NbCuAl (P4/nmm)

This crystal was built from VCuAl (P4/nmm) by replacing V by Nb.

Structure relaxed by r2SCAN in our DFT code. Relaxed separately: PBEsol (our DFT code).

Computing times, on virtual CPUs of a shared AMD EPYC server
Method | k-points | One run
r2SCAN (our DFT code) | 11×11×4 | 40 s on 1 CPU
PBEsol (our DFT code) | 11×11×4 | 28 s on 1 CPU
r2SCAN-L (VASP) | 11×11×4 | not given
r2SCAN+SOC (our DFT code) | 11×11×4 | 95 s on 1 CPU
HSE06 (our DFT code) | 9×9×3 | 54 s on 2 CPUs
HISS (our DFT code) | 9×9×3 | 61 s on 2 CPUs
One run is the wall time to compute the 6-atom cell from scratch, at fixed geometry with those k-points, plus any analysis of its bands, orbitals and charges, which differs between methods.

A machine-learned potential finds that this structure, once disturbed, distorts and gains at least 14 meV per atom. The plasma energy is the unscreened one, from the bands' slopes on the Fermi surface, which was sampled on a fine grid of its own, and not on the k-mesh. It is not the plasmon's energy, which is shifted by transitions between bands. Among metals that have been measured, Drude fits to optical data mostly come within 10% of such values for simple and noble metals. They are up to about 40% lower for transition metals and their compounds, and lower still for strongly correlated ones. The mean over directions is a root mean square, and can be far from the value in any one direction: here the values in the basal plane and along c differ by a factor of up to 1.7. The product ρλ of resistivity and mean free path follows from the Fermi surface alone, which was sampled on a fine grid of its own, and not on the k-mesh. It assumes one mean free path λ for all electrons, and gives neither ρ nor λ by itself. The smaller it is, the less resistivity a thin film's or wire's surfaces add. As a guide to real films it is rough: among metals that have been measured, fits to resistivity against thickness match it for some, and are larger for most, at times tenfold. The mean over directions is a harmonic one, and can be far from the value in any one direction: here the values in the basal plane and along c differ by a factor of up to 2.6.

The crystal is tetragonal (P4/nmm). Its primitive cell in fractional coordinates:
a, b, c = 3.287, 3.287, 8.513 Å; α, β, γ = 90°, 90°, 90°
Al 0.5 0 0.7253
Al 0 0.5 0.2747
Nb 0.5 0 0.0801
Nb 0 0.5 0.9199
Cu 0.5 0 0.4196
Cu 0 0.5 0.5804

At 0 K, PBEsol finds no imaginary vibration at the zone centre, though the machine-learned potential MACE-MPA-0 finds it unstable, with imaginary vibration in a supercell of 24 atoms (down to 39i cm⁻¹).

Formation energy (eV/atom): r2SCAN gives −0.094, PBEsol gives −0.085
Volume per atom (Å³): r2SCAN gives 15.33, PBEsol gives 15.09
Drude plasma energy (mean over directions), in eV: r2SCAN gives 4.61, PBEsol gives 4.54
Resistivity times mean free path, ρλ (mean over directions), in 10⁻¹⁶ Ω m²: r2SCAN gives 11.6, PBEsol gives 11.4

It has no band gap in r2SCAN, and the states at the Fermi level are mainly Nb d. It has none in HSE06 or HISS either.